Relaxed structures: MgCdZn8Te10

One point defect at a time was put into MgCdZn8Te10: Zn-on-Te antisite (site 8 of 10); Te vacancy (site 9 of 10); H interstitial. The perfect cell has 40 atoms. Its lattice was held, and the atoms relaxed.

MgCdZn8Te10 (P1), relaxed in r2SCAN:
40
Lattice="-0.5336 4.3769 7.5435 0.5336 4.3769 -7.5435 -17.9919 -2.1885 0.0103" pbc="T T T"
Cd -17.42 2.189 -7.524
Zn -3.351 4.377 -5.286
Te -0.712 4.377 -5.065
Zn -10.433 2.189 -4.518
Te -7.793 2.188 -4.333
Te -14.9 4.376 -3.564
Zn -7.028 4.377 -3.016
Te -4.389 4.377 -2.831
Zn -14.109 2.188 -2.252
Te -11.47 2.189 -2.063
Zn -3.623 2.188 -1.516
Zn -3.623 6.565 -1.516
Te -0.985 2.189 -1.371
Te -0.985 6.566 -1.371
Zn -10.702 0 -0.746
Zn -10.702 4.377 -0.746
Te -8.06 -0.001 -0.559
Te -8.06 4.376 -0.559
Cd -17.953 2.189 0.019
Te -15.137 2.188 0.21
Te -15.137 6.565 0.21
Zn -7.289 2.188 0.756
Zn -7.289 6.565 0.756
Te -4.646 2.189 0.941
Te -4.646 6.566 0.941
Zn -14.373 0 1.531
Zn -14.373 4.377 1.531
Te -11.734 0 1.712
Te -11.734 4.377 1.712
Zn -3.885 4.377 2.257
Te -1.246 4.377 2.478
Zn -10.967 2.189 3.026
Te -8.327 2.188 3.211
Mg -18.226 0 3.772
Mg -18.226 4.377 3.772
Te -15.434 4.376 3.98
Zn -7.561 4.377 4.527
Te -4.922 4.377 4.712
Zn -14.643 2.188 5.291
Te -12.003 2.189 5.481

MgCdZn8Te10 (P1), relaxed in PBEsol:
40
Lattice="-0.5318 4.3444 7.478 0.5318 4.3444 -7.478 -17.858 -2.1722 0.0155" pbc="T T T"
Cd -17.291 2.173 -7.454
Zn -3.334 4.345 -5.241
Te -0.717 4.345 -5.027
Zn -10.356 2.173 -4.476
Te -7.735 2.172 -4.292
Te -14.767 4.344 -3.526
Zn -6.976 4.344 -2.988
Te -4.357 4.344 -2.804
Zn -13.998 2.172 -2.222
Te -11.379 2.173 -2.039
Zn -3.598 2.172 -1.502
Zn -3.598 6.516 -1.502
Te -0.981 2.173 -1.356
Te -0.981 6.517 -1.356
Zn -10.62 0.001 -0.736
Zn -10.62 4.345 -0.736
Te -8 -0.001 -0.552
Te -8 4.343 -0.552
Cd -17.823 2.173 0.024
Te -15.031 2.172 0.213
Te -15.031 6.516 0.213
Zn -7.238 2.171 0.751
Zn -7.238 6.516 0.751
Te -4.617 2.173 0.934
Te -4.617 6.517 0.934
Zn -14.266 0 1.517
Zn -14.266 4.344 1.517
Te -11.647 0 1.699
Te -11.647 4.345 1.699
Zn -3.865 4.345 2.237
Te -1.249 4.345 2.451
Zn -10.888 2.173 3.002
Te -8.267 2.172 3.186
Mg -18.075 0 3.742
Mg -18.075 4.345 3.742
Te -15.299 4.344 3.952
Zn -7.508 4.344 4.49
Te -4.888 4.344 4.674
Zn -14.53 2.172 5.256
Te -11.911 2.173 5.439

MgCdZn8Te10 (P1), relaxed in r2SCAN+D3(BJ)-ATM:
40
Lattice="-0.5329 4.3566 7.505 0.5329 4.3566 -7.505 -17.91 -2.1783 0.0145" pbc="T T T"
Cd -17.335 2.179 -7.481
Zn -3.337 4.357 -5.258
Te -0.71 4.357 -5.038
Zn -10.383 2.178 -4.492
Te -7.756 2.178 -4.309
Te -14.832 4.356 -3.542
Zn -6.996 4.356 -2.999
Te -4.369 4.357 -2.815
Zn -14.044 2.178 -2.238
Te -11.416 2.178 -2.05
Zn -3.607 2.178 -1.507
Zn -3.607 6.535 -1.507
Te -0.982 2.179 -1.365
Te -0.982 6.536 -1.365
Zn -10.655 0 -0.739
Zn -10.655 4.357 -0.739
Te -8.025 0 -0.554
Te -8.025 4.356 -0.554
Cd -17.868 2.179 0.024
Te -15.066 2.178 0.212
Te -15.066 6.535 0.212
Zn -7.256 2.178 0.753
Zn -7.256 6.534 0.753
Te -4.626 2.178 0.938
Te -4.626 6.535 0.938
Zn -14.308 0 1.527
Zn -14.308 4.356 1.527
Te -11.68 0 1.706
Te -11.68 4.357 1.706
Zn -3.87 4.357 2.247
Te -1.243 4.357 2.467
Zn -10.916 2.178 3.013
Te -8.289 2.178 3.196
Mg -18.141 0 3.757
Mg -18.141 4.357 3.757
Te -15.364 4.356 3.963
Zn -7.529 4.356 4.506
Te -4.902 4.357 4.69
Zn -14.577 2.178 5.267
Te -11.949 2.178 5.455

A neutral Zn-on-Te antisite (site 8 of 10) in MgCdZn8Te10 (P1), 40-atom cell, relaxed in r2SCAN:
40
Lattice="-0.5336 4.3769 7.5435 0.5336 4.3769 -7.5435 -17.9919 -2.1885 0.0103" pbc="T T T"
Cd -17.437 2.185 -7.519
Zn -3.389 4.374 -5.281
Te -0.712 4.372 -5.058
Zn -10.349 2.226 -4.537
Te -7.754 2.194 -4.333
Mg -17.699 4.372 -3.771
Te -14.887 4.379 -3.562
Zn -7.129 4.374 -2.922
Te -4.434 4.376 -2.819
Zn -14.096 2.194 -2.249
Te -11.426 2.164 -2.079
Zn -3.637 2.199 -1.507
Zn -3.645 6.554 -1.506
Te -0.98 2.189 -1.372
Te -0.991 6.565 -1.372
Zn -11.032 4.38 -0.779
Zn -10.622 0.002 -0.7
Te -8.021 -0.001 -0.548
Zn -7.851 4.375 -0.537
Cd -17.966 2.192 0.018
Te -15.128 2.191 0.207
Te -15.129 6.564 0.205
Zn -7.365 2.269 0.701
Zn -7.374 6.48 0.702
Te -4.679 2.194 0.94
Te -4.687 6.558 0.94
Zn -14.374 -0.001 1.527
Zn -14.357 4.378 1.52
Te -11.732 0.002 1.709
Te -11.69 4.379 1.736
Zn -3.897 4.377 2.247
Te -1.241 4.377 2.481
Zn -10.881 2.154 3.006
Te -8.286 2.18 3.21
Mg -18.22 4.377 3.772
Te -15.4 4.381 3.976
Zn -7.561 4.376 4.528
Te -4.915 4.377 4.716
Zn -14.631 2.189 5.292
Te -11.96 2.218 5.463

A neutral Zn-on-Te antisite (site 8 of 10) in MgCdZn8Te10 (P1), 40-atom cell, relaxed in PBEsol:
40
Lattice="-0.5318 4.3444 7.478 0.5318 4.3444 -7.478 -17.858 -2.1722 0.0155" pbc="T T T"
Cd -17.314 2.167 -7.441
Zn -3.404 4.318 -5.228
Te -0.743 4.321 -5.016
Zn -10.302 2.196 -4.487
Te -7.714 2.165 -4.287
Mg -17.56 4.327 -3.74
Te -14.761 4.355 -3.528
Zn -7.11 4.334 -2.899
Te -4.436 4.332 -2.776
Zn -13.959 2.205 -2.212
Te -11.311 2.193 -2.039
Zn -3.607 2.173 -1.49
Zn -3.625 6.496 -1.488
Te -0.972 2.172 -1.361
Te -0.996 6.512 -1.354
Zn -10.665 4.388 -0.767
Zn -10.564 0.02 -0.715
Te -7.972 -0.007 -0.543
Zn -7.947 4.312 -0.526
Cd -17.828 2.174 0.024
Te -15.017 2.182 0.209
Te -15.029 6.524 0.205
Zn -7.309 2.232 0.707
Zn -7.362 6.427 0.7
Te -4.654 2.168 0.936
Te -4.694 6.484 0.927
Zn -14.258 0.005 1.513
Zn -14.224 4.356 1.486
Te -11.639 0.008 1.694
Te -11.577 4.358 1.685
Zn -3.873 4.336 2.233
Te -1.24 4.348 2.457
Zn -10.829 2.168 2.979
Te -8.239 2.162 3.187
Mg -18.036 4.345 3.744
Te -15.224 4.366 3.944
Zn -7.508 4.335 4.494
Te -4.882 4.337 4.68
Zn -14.508 2.173 5.258
Te -11.86 2.21 5.42

A neutral Zn-on-Te antisite (site 8 of 10) in MgCdZn8Te10 (P1), 40-atom cell, relaxed in r2SCAN+D3(BJ)-ATM:
40
Lattice="-0.5329 4.3566 7.505 0.5329 4.3566 -7.505 -17.91 -2.1783 0.0145" pbc="T T T"
Cd -17.358 2.174 -7.47
Zn -3.397 4.344 -5.25
Te -0.728 4.344 -5.029
Zn -10.31 2.21 -4.509
Te -7.723 2.179 -4.307
Mg -17.619 4.346 -3.749
Te -14.821 4.362 -3.542
Zn -7.119 4.351 -2.901
Te -4.434 4.351 -2.794
Zn -14.016 2.197 -2.231
Te -11.358 2.173 -2.058
Zn -3.619 2.186 -1.497
Zn -3.633 6.519 -1.496
Te -0.975 2.179 -1.368
Te -0.992 6.532 -1.365
Zn -10.838 4.374 -0.77
Zn -10.582 0.008 -0.704
Te -7.988 -0.003 -0.544
Zn -7.898 4.344 -0.533
Cd -17.876 2.181 0.023
Te -15.053 2.184 0.209
Te -15.062 6.537 0.206
Zn -7.339 2.256 0.7
Zn -7.364 6.444 0.697
Te -4.667 2.182 0.936
Te -4.687 6.515 0.933
Zn -14.304 0.002 1.522
Zn -14.276 4.363 1.505
Te -11.676 0.004 1.702
Te -11.62 4.363 1.712
Zn -3.879 4.353 2.239
Te -1.235 4.359 2.47
Zn -10.841 2.157 2.992
Te -8.252 2.169 3.197
Mg -18.119 4.358 3.757
Te -15.309 4.368 3.957
Zn -7.527 4.353 4.508
Te -4.893 4.354 4.695
Zn -14.558 2.177 5.27
Te -11.899 2.208 5.439

A neutral Te vacancy (site 9 of 10) in MgCdZn8Te10 (P1), 40-atom cell, relaxed in r2SCAN:
39
Lattice="-0.5336 4.3769 7.5435 0.5336 4.3769 -7.5435 -17.9919 -2.1885 0.0103" pbc="T T T"
Zn -3.116 4.28 -5.863
Te -0.65 4.311 -5.134
Zn -10.313 2.338 -4.428
Te -7.656 2.509 -4.134
Mg 0.251 6.509 -3.713
Te -14.935 4.393 -3.545
Zn -6.482 4.774 -2.746
Zn -14.088 2.225 -2.233
Te -11.451 2.261 -2.014
Zn -4.438 5.946 -1.93
Te -1.332 6.394 -1.494
Te -0.916 2.13 -1.371
Zn -3.436 1.627 -1.292
Zn -10.701 0.06 -0.703
Zn -10.671 4.449 -0.698
Te -8.059 0.049 -0.524
Te -8.03 4.486 -0.487
Cd -0.019 8.487 -0.166
Cd -17.943 2.271 -0.059
Te -15.128 2.233 0.227
Te -15.189 6.557 0.202
Zn -7.396 2.252 0.791
Te -4.676 2.19 0.94
Te -4.694 6.466 0.85
Zn -7.349 6.639 0.925
Zn -14.418 0.01 1.54
Zn -14.313 4.427 1.557
Te -11.76 0.069 1.747
Te -11.665 4.499 1.779
Zn -3.822 4.405 2.277
Te -1.206 4.302 2.432
Zn -10.956 2.26 3.059
Te -8.31 2.296 3.278
Mg -18.209 4.291 3.733
Te -15.42 4.406 3.995
Zn -7.614 4.557 4.507
Te -4.971 4.249 4.668
Zn -14.638 2.206 5.307
Te -12.004 2.245 5.515

A neutral Te vacancy (site 9 of 10) in MgCdZn8Te10 (P1), 40-atom cell, relaxed in PBEsol:
39
Lattice="-0.5318 4.3444 7.478 0.5318 4.3444 -7.478 -17.858 -2.1722 0.0155" pbc="T T T"
Zn -3.107 4.257 -5.802
Te -0.649 4.281 -5.085
Zn -10.23 2.326 -4.388
Te -7.591 2.507 -4.083
Mg 0.253 6.459 -3.653
Te -14.81 4.362 -3.511
Zn -6.411 4.732 -2.723
Zn -13.977 2.211 -2.208
Te -11.359 2.246 -1.992
Zn -4.347 5.882 -1.915
Te -1.385 6.336 -1.476
Te -0.905 2.115 -1.359
Zn -3.419 1.627 -1.277
Zn -10.617 0.061 -0.692
Zn -10.579 4.417 -0.696
Te -7.996 0.048 -0.515
Te -7.955 4.458 -0.488
Cd -0.053 8.419 -0.165
Cd -17.821 2.257 -0.059
Te -15.027 2.222 0.224
Te -15.1 6.499 0.195
Zn -7.342 2.238 0.79
Te -4.661 6.418 0.829
Te -4.653 2.19 0.941
Zn -7.292 6.594 0.925
Zn -14.328 0.004 1.514
Zn -14.198 4.397 1.538
Te -11.683 0.069 1.732
Te -11.565 4.469 1.761
Zn -3.807 4.384 2.266
Te -1.208 4.256 2.402
Zn -10.876 2.241 3.034
Te -8.244 2.272 3.263
Mg -18.057 4.248 3.695
Te -15.281 4.375 3.962
Zn -7.556 4.527 4.473
Te -4.936 4.199 4.64
Zn -14.527 2.189 5.267
Te -11.911 2.229 5.472

A neutral Te vacancy (site 9 of 10) in MgCdZn8Te10 (P1), 40-atom cell, relaxed in r2SCAN+D3(BJ)-ATM:
39
Lattice="-0.5329 4.3566 7.505 0.5329 4.3566 -7.505 -17.91 -2.1783 0.0145" pbc="T T T"
Zn -3.123 4.271 -5.811
Te -0.656 4.286 -5.103
Zn -10.255 2.33 -4.402
Te -7.609 2.504 -4.106
Mg 0.245 6.475 -3.697
Te -14.874 4.373 -3.523
Zn -6.398 4.743 -2.732
Zn -14.022 2.216 -2.22
Te -11.397 2.252 -2.002
Zn -4.34 5.9 -1.921
Te -1.357 6.348 -1.498
Te -0.92 2.12 -1.368
Zn -3.439 1.646 -1.288
Zn -10.654 0.06 -0.696
Zn -10.614 4.43 -0.697
Te -8.025 0.05 -0.518
Te -7.982 4.467 -0.497
Cd -0.044 8.439 -0.169
Cd -17.862 2.256 -0.056
Te -15.06 2.226 0.229
Te -15.137 6.522 0.202
Zn -7.369 2.247 0.792
Te -4.674 6.442 0.843
Te -4.664 2.195 0.944
Zn -7.318 6.607 0.92
Zn -14.363 0.006 1.532
Zn -14.24 4.41 1.551
Te -11.714 0.067 1.741
Te -11.601 4.479 1.772
Zn -3.814 4.398 2.276
Te -1.204 4.281 2.42
Zn -10.904 2.244 3.048
Te -8.267 2.272 3.273
Mg -18.121 4.269 3.718
Te -15.348 4.387 3.977
Zn -7.585 4.532 4.486
Te -4.952 4.228 4.654
Zn -14.576 2.196 5.284
Te -11.954 2.235 5.49

A neutral H interstitial in MgCdZn8Te10 (P1), 40-atom cell, relaxed in r2SCAN:
41
Lattice="-0.5336 4.3769 7.5435 0.5336 4.3769 -7.5435 -17.9919 -2.1885 0.0103" pbc="T T T"
Zn -3.334 4.354 -5.305
Te -0.687 4.354 -5.093
Zn -10.395 2.153 -4.538
Te -7.758 2.151 -4.353
Mg -17.618 4.317 -3.796
Te -14.849 4.343 -3.581
Zn -7.004 4.339 -3.039
Te -4.361 4.334 -2.853
Zn -14.061 2.146 -2.275
Te -11.427 2.155 -2.084
Zn -3.575 2.155 -1.536
Zn -3.656 6.525 -1.539
Te -0.937 2.192 -1.386
Te -0.982 6.573 -1.386
Zn -10.671 -0.034 -0.764
Zn -10.668 4.344 -0.766
Te -8.029 -0.036 -0.578
Te -8.026 4.342 -0.581
Cd -17.89 -2.171 0.007
Cd -17.893 2.191 0.044
Te -15.075 2.143 0.187
Te -15.087 6.523 0.193
Zn -7.265 2.153 0.733
Zn -7.267 6.53 0.735
Te -4.617 2.154 0.912
Te -4.62 6.536 0.927
Zn -14.323 -0.042 1.51
Zn -14.323 4.329 1.507
Te -11.69 -0.035 1.696
Te -11.689 4.342 1.692
Zn -3.909 4.34 2.235
Te -1.243 4.356 2.503
Zn -10.928 2.155 3.007
Te -8.288 2.153 3.192
Mg -18.167 4.377 3.764
Te -15.387 4.34 3.953
H -1.623 3.413 4.459
Zn -7.536 4.343 4.51
Te -4.895 4.348 4.698
Zn -14.6 2.159 5.275
Te -11.964 2.156 5.46

A neutral H interstitial in MgCdZn8Te10 (P1), 40-atom cell, relaxed in PBEsol:
41
Lattice="-0.5318 4.3444 7.478 0.5318 4.3444 -7.478 -17.858 -2.1722 0.0155" pbc="T T T"
Zn -3.33 4.32 -5.26
Te -0.701 4.292 -5.067
Zn -10.319 2.139 -4.493
Te -7.7 2.136 -4.313
Mg -17.44 4.233 -3.777
Te -14.697 4.309 -3.539
Zn -6.96 4.308 -3.011
Te -4.333 4.303 -2.826
Zn -13.944 2.125 -2.24
Te -11.332 2.138 -2.056
Zn -3.554 2.144 -1.521
Zn -3.644 6.481 -1.529
Te -0.934 2.203 -1.364
Te -0.984 6.552 -1.39
Zn -10.587 -0.034 -0.752
Zn -10.586 4.312 -0.754
Te -7.967 -0.037 -0.568
Te -7.965 4.308 -0.573
Cd -17.756 -2.135 0.005
Cd -17.76 2.207 0.055
Te -14.967 2.128 0.195
Te -14.98 6.473 0.199
Zn -7.223 2.136 0.729
Zn -7.222 6.478 0.73
Te -4.593 2.135 0.903
Te -4.592 6.486 0.919
Zn -14.211 -0.043 1.494
Zn -14.21 4.298 1.496
Te -11.599 -0.033 1.685
Te -11.598 4.312 1.682
Zn -3.906 4.305 2.215
Te -1.255 4.299 2.497
Zn -10.85 2.141 2.985
Te -8.229 2.139 3.168
Mg -18.014 4.331 3.74
Te -15.249 4.306 3.927
H -1.603 3.387 4.393
Zn -7.493 4.313 4.473
Te -4.868 4.323 4.662
Zn -14.481 2.147 5.244
Te -11.866 2.14 5.422

A neutral H interstitial in MgCdZn8Te10 (P1), 40-atom cell, relaxed in r2SCAN+D3(BJ)-ATM:
41
Lattice="-0.5329 4.3566 7.505 0.5329 4.3566 -7.505 -17.91 -2.1783 0.0145" pbc="T T T"
Zn -3.318 4.334 -5.277
Te -0.685 4.341 -5.063
Zn -10.345 2.142 -4.512
Te -7.721 2.14 -4.328
Mg -17.541 4.308 -3.765
Te -14.784 4.323 -3.559
Zn -6.971 4.318 -3.021
Te -4.341 4.312 -2.837
Zn -13.997 2.136 -2.263
Te -11.375 2.145 -2.071
Zn -3.559 2.143 -1.528
Zn -3.638 6.492 -1.528
Te -0.932 2.178 -1.384
Te -0.979 6.537 -1.37
Zn -10.623 -0.033 -0.758
Zn -10.62 4.323 -0.76
Te -7.993 -0.035 -0.574
Te -7.99 4.322 -0.576
Cd -17.806 -2.163 0.014
Cd -17.803 2.173 0.044
Te -15.002 2.131 0.189
Te -15.017 6.491 0.196
Zn -7.231 2.143 0.731
Zn -7.235 6.5 0.733
Te -4.596 2.144 0.908
Te -4.601 6.507 0.924
Zn -14.258 -0.044 1.507
Zn -14.257 4.308 1.502
Te -11.636 -0.036 1.691
Te -11.635 4.321 1.687
Zn -3.892 4.321 2.223
Te -1.239 4.342 2.484
Zn -10.877 2.144 2.994
Te -8.25 2.143 3.177
Mg -18.082 4.36 3.744
Te -15.318 4.319 3.935
H -1.629 3.405 4.438
Zn -7.501 4.322 4.489
Te -4.872 4.325 4.675
Zn -14.536 2.148 5.25
Te -11.911 2.145 5.435
